Computed properties of Cu7Au2 (P-31m)

Cu7Au2 was built from Pd7Au2 (P-31m) by replacing Pd by Cu.

We optimised the atoms and lattice with plane-wave PBEsol in VASP, keeping the symmetry. We then ran the hybrid HSE06 (our DFT code) on the result. For comparison we relaxed it with the machine-learned potential SevenNet-l3i5 and r2SCAN (GPAW).

Computing times, on virtual CPUs of a shared AMD EPYC server
Method | k-points | One run
PBEsol (VASP) | 8×8×5 | not given
r2SCAN (GPAW) | 8×8×5 | not given
rMS-RPBEl (VASP) | 8×8×5 | not given
HSE06 (our DFT code) | 8×8×5 | 37 s on 8 CPUs
HSE12s (our DFT code) | 8×8×5 | 37 s on 8 CPUs
SevenNet-l3i5 | n/a | under 1 s on 1 CPU
One run is the wall time to compute the 9-atom cell from scratch, at fixed geometry with those k-points, plus any analysis of its bands, orbitals and charges, which differs between methods.

HSE06 tends to make a metal's bands too wide and its moments too large, so a GGA is often nearer to measurement. The density of states is a broadened average over interpolated bands, and can be 20% or more from the value at the Fermi level itself.

{"space_group": "P-31m (No. 162)", "abc_angstrom": [4.6, 4.6, 6.313], "angles": [90, 90, 120], "sites": [["Cu", "1a", 0, 0, 0], ["Cu", "6k", 0, 0.3277, 0.3445], ["Au", "2c", 0.3333, 0.6667, 0]]}

At 0 K, PBEsol in our DFT code finds no imaginary vibration at the zone centre.

Property | Method and value
Formation energy (eV/atom) | PBEsol gives 0.015, SevenNet-l3i5 gives 0.018, r2SCAN gives 0.028
Volume per atom (Å³) | PBEsol gives 12.85, SevenNet-l3i5 gives 13.45, r2SCAN gives 13.18
Bulk modulus (GPa) | SevenNet-l3i5 gives 159
Density of states at E_F (states/eV per atom) | PBEsol gives 0.28, HSE06 gives 0.20, r2SCAN gives 0.26
Highest phonon at Γ (cm⁻¹) | SevenNet-l3i5 gives 239

It has no band gap in PBEsol. It has none in HSE06 or HSE12s either. The force field EAM disagrees on the bulk modulus, giving 114 GPa.